Relaxed structures: Pb6Sn2Se7Te

In Pb6Sn2Se7Te, one Se atom in 14 (site 4 of 7) was replaced by S or Sb. All runs used one cell of 32 atoms, in which the atoms and the lattice relaxed.

S substituting for Se (site 4 of 7) in Pb6Sn2Se7Te (Pm), 1 in 14, relaxed in r2SCAN:
32
Lattice="0 -8.7189 0 10.6753 0 -0.0117 -3.5695 4.3594 10.2427" pbc="T T T"
Se 5.406 -4.359 0.048
Se 5.366 0 0.048
Pb 3.613 -6.548 1.114
Pb 3.613 -2.171 1.114
Se 8.986 -6.536 1.294
Se 8.986 -2.183 1.294
Pb 7.167 0 2.336
Pb 7.191 -4.359 2.37
Se 1.733 -4.359 2.609
Se 1.765 0 2.652
Pb 0.017 -6.545 3.718
Pb 0.017 -2.174 3.718
Te 5.332 -6.538 3.904
Te 5.332 -2.181 3.904
Pb 3.376 -4.359 5.101
Pb 3.406 0 5.139
Se -1.777 -4.359 5.34
Se -1.74 0 5.303
Pb 7.175 -2.194 6.433
Pb 7.175 2.194 6.433
Se 1.711 -2.169 6.604
Se 1.711 2.169 6.604
Sn -0.054 -4.359 7.638
Sn -0.072 0 7.581
Se 5.261 -4.359 7.767
S 5.166 0 7.844
Sn 3.583 -2.092 8.797
Sn 3.583 2.092 8.797
Se -1.753 -2.185 8.995
Se -1.753 2.185 8.995
Pb 7.105 -4.359 10.112
Pb 7.062 0 10.085

S substituting for Se (site 4 of 7) in Pb6Sn2Se7Te (Pm), 1 in 14, relaxed in PBEsol:
32
Lattice="0 -8.6096 0 10.5571 0 0.0044 -3.5148 4.3048 9.9636" pbc="T T T"
Pb 3.521 -6.468 1.15
Pb 3.521 -2.142 1.15
Se 8.864 -6.454 1.178
Se 8.864 -2.156 1.178
Pb 7.144 -4.305 2.399
Pb 7.131 0 2.363
Se 1.756 -4.305 2.474
Se 1.784 0 2.534
Pb -0.008 -6.453 3.72
Pb -0.008 -2.157 3.72
Te 5.275 -6.459 3.764
Te 5.275 -2.151 3.764
Pb 3.356 -4.305 5.047
Se -1.765 -4.305 5.079
Se -1.73 0 5.052
Pb 3.402 0 5.115
Pb 7.027 -2.123 6.328
Pb 7.027 2.123 6.328
Se 1.668 -2.151 6.357
Se 1.668 2.151 6.357
Sn -0.036 0 7.446
Sn -0.034 -4.305 7.457
Se 5.23 -4.305 7.527
S 5.207 0 7.551
Se -1.692 -2.154 8.694
Sn 3.549 -2.103 8.68
Sn 3.549 2.103 8.68
Se -1.692 2.154 8.694
Pb -3.471 -4.305 9.92
Se 1.841 -4.305 9.907
Se 1.826 0 9.929
Pb 7.04 0 9.867

Sb substituting for Se (site 4 of 7) in Pb6Sn2Se7Te (Pm), 1 in 14, relaxed in r2SCAN:
32
Lattice="0 -8.7125 0 10.6832 0 -0.0368 -3.5958 4.3562 10.296" pbc="T T T"
Se 5.366 -4.356 0.024
Se 5.326 0 0.073
Pb 3.588 -6.542 1.141
Pb 3.588 -2.17 1.141
Se 8.973 -6.543 1.277
Se 8.973 -2.169 1.277
Pb 7.18 -4.356 2.331
Pb 7.179 0 2.358
Se 1.72 0 2.527
Se 1.749 -4.356 2.693
Pb 0.005 -6.525 3.736
Pb 0.005 -2.187 3.736
Te 5.325 -6.527 3.898
Te 5.325 -2.185 3.898
Pb 3.4 -4.356 5.159
Pb 3.42 0 5.157
Se -1.672 -4.356 5.271
Se -1.752 0 5.337
Pb 7.2 -2.161 6.432
Pb 7.2 2.161 6.432
Se 1.674 -2.194 6.631
Se 1.674 2.194 6.631
Sn -0.066 -4.356 7.626
Sn -0.078 0 7.687
Se 5.151 -4.356 7.822
Sb 5.216 0 7.757
Sn 3.502 -2.218 8.835
Sn 3.502 2.218 8.835
Se -1.77 -2.175 9.015
Se -1.77 2.175 9.015
Pb -3.542 0 10.217
Pb -3.565 -4.356 10.251

Sb substituting for Se (site 4 of 7) in Pb6Sn2Se7Te (Pm), 1 in 14, relaxed in PBEsol:
32
Lattice="0 -8.6071 0 10.5617 0 -0.0284 -3.5476 4.3035 10.0626" pbc="T T T"
Pb 3.507 -6.461 1.164
Se 8.851 -6.465 1.166
Pb 3.507 -2.146 1.164
Se 8.851 -2.142 1.166
Pb 7.138 -4.304 2.386
Se 1.731 0 2.443
Pb 7.131 0 2.4
Se 1.766 -4.304 2.586
Pb -0.005 -6.448 3.746
Pb -0.005 -2.159 3.746
Te 5.262 -6.45 3.773
Te 5.262 -2.157 3.773
Se -1.694 -4.304 5.034
Pb 3.364 -4.304 5.111
Se -1.755 0 5.089
Pb 3.348 0 5.091
Pb 7.076 -2.163 6.325
Pb 7.076 2.163 6.325
Se 1.645 -2.158 6.42
Se 1.645 2.158 6.42
Sn -0.036 -4.304 7.54
Sn -0.041 0 7.546
Se 5.155 -4.304 7.599
Sb 5.185 0 7.571
Se -1.719 -2.151 8.76
Sn 3.491 -2.171 8.764
Se -1.719 2.151 8.76
Sn 3.491 2.171 8.764
Pb -3.506 -4.304 10.026
Se 1.709 -4.304 10.043
Pb -3.478 0 10.034
Se 1.771 0 9.993
